Monoclinic Y2In2Sc4AlGa3N12 from first principles

This crystal was derived from YScAlN3 (Imm2; itself made from ScN by substitution) by replacing 50% of the Y by In in an ordered pattern, then replacing 75% of the Al by Ga in an ordered pattern.

How was it computed?
VASP relaxed the cell in PBE, with PBE PAW potentials (N, Al, Sc_sv, Ga_d, Y_sv, In_d), a 520 eV cutoff, Gaussian smearing of 0.02 eV. That geometry also served for the hybrid B3LYP (VASP).

Computing times, on virtual CPUs of a shared server
Method | k-points | One run
PBE (VASP) | 4×3×3 | 5.5 min on 2 CPUs
B3LYP (VASP) | 2×2×2 | 8.2 min on 16 CPUs
One run is the wall time to compute the 24-atom cell from scratch, at fixed geometry with those k-points, plus any analysis of its bands, orbitals and charges, which differs between methods.

Where are the atoms?
The crystal is monoclinic, C2 (No. 5), with a = 10.594 Å, b = 9.557 Å, c = 5.644 Å, β = 98.2°. Its sites are N 4c (0.1277, 0.065, 0.377), 4c (0.3731, 0.068, 0.130), 4c (0.1101, 0.426, 0.333), 4c (0.3738, 0.426, 0.120), 4c (0.3753, 0.755, 0.122), 4c (0.3742, 0.257, 0.621); Ga 4c (0.2431, 0.922, 0.223), 2b (0, 0.916, 1/2); Al 2a (0, 0.417, 0); Sc 2b (0, 0.579, 1/2), 2a (0, 0.085, 0), 4c (0.2509, 0.079, 0.749); In 4c (0.2491, 0.253, 0.252); Y 2b (0, 0.252, 1/2), 2a (0, 0.748, 0).

What does the calculation predict?
Method | Band gap (eV) | Formation energy (eV/atom) | Volume per atom (Å³) | Harmonic-mean hole mass (m_e)
PBE | 1.79 | −0.878 | 11.78 | 0.48
B3LYP | 3.39 | n/a | n/a | n/a

In PBE the gap is nearly direct in this ordered cell; the valence edge is mainly N p; the conduction edge is mainly Sc d and Y d.

What is known of its stability?
At 0 K, the machine-learned potential MACE-MPA-0 finds it unstable, with imaginary vibration at the zone centre (down to 33i cm⁻¹). Its PBE energy of mixing from YInSc2Al2N6 and YInSc2Ga2N6 in the C2 structure is −3 meV/atom.